Computed properties of La3ZrIr2Rh2 (P4mm)

La3ZrIr2Rh2 was built from Y3ZrRh4 (P4/mmm) by making a 2 + 2 superlattice of Rh and Ir (001) planes, then replacing Y by La.

How was it computed?
r2SCAN: meta-GGA DFT (VASP), gave the structure
PBEsol: plane-wave DFT (VASP), relaxed for itself
PET-OMAD-S: machine-learned potential, relaxed for itself

Computing times, on virtual CPUs of a shared Intel Xeon server
Method | k-points | One run
r2SCAN (VASP) | 11×11×3 | not given
PBEsol (VASP) | 11×11×3 | not given
SCAN (VASP) | 11×11×3 | not given
PET-OMAD-S | n/a | under 1 s on 1 CPU
PBEsol+DMFT (w2dynamics) | 10×10×2 | 17 min on 8 CPUs
One run is the wall time to compute the 8-atom cell from scratch, at fixed geometry with those k-points, plus any analysis of its bands, orbitals and charges, which differs between methods. DMFT's k-points and times are for primitive cells, which can have fewer atoms, and one run covers its bands and all the iterations of its loop.

The density of states is a broadened average over interpolated bands, and can be 20% or more from the value at the Fermi level itself.

Where are the atoms?
data_La3ZrIr2Rh2
_symmetry_space_group_name_H-M 'P4mm'
_symmetry_Int_Tables_number 99
_cell_length_a 3.426
_cell_length_b 3.426
_cell_length_c 14.688
_cell_angle_alpha 90
_cell_angle_beta 90
_cell_angle_gamma 90
loop_
_atom_site_label
_atom_site_fract_x
_atom_site_fract_y
_atom_site_fract_z
La1 0 0 0.0002
La2 0 0 0.2551
La3 0 0 0.7451
Zr1 0 0 0.4998
Ir1 0.5 0.5 0.1277
Rh1 0.5 0.5 0.8678
Ir2 0.5 0.5 0.4018
Rh2 0.5 0.5 0.6025

What is known of its stability?
At 0 K, PET-OMAD-S finds it unstable, with imaginary vibration in a supercell of 32 atoms (down to 26i cm⁻¹).

What does the calculation predict?
Property | Method and value
Formation energy (eV/atom) | r2SCAN gives −0.712, PBEsol gives −0.592, PET-OMAD-S gives −0.675
Volume per atom (Å³) | r2SCAN gives 21.55, PBEsol gives 20.81, PET-OMAD-S gives 20.77
Bulk modulus (GPa) | PET-OMAD-S gives 111
Density of states at E_F (states/eV per atom) | r2SCAN gives 0.56, PBEsol gives 0.60

It has no band gap in r2SCAN. r2SCAN in the program GPAW has no result, as it didn't converge within the allowed steps. Dynamical mean-field theory (PBEsol+DMFT in w2dynamics; U = 4.5 eV and J = 0.67 eV on Rh d; no 4f states) describes the paramagnet at 600 K. Such results depend on U and J. The paramagnet is a Fermi liquid. It has a mass enhancement of 1.0 and no large unscreened d moment.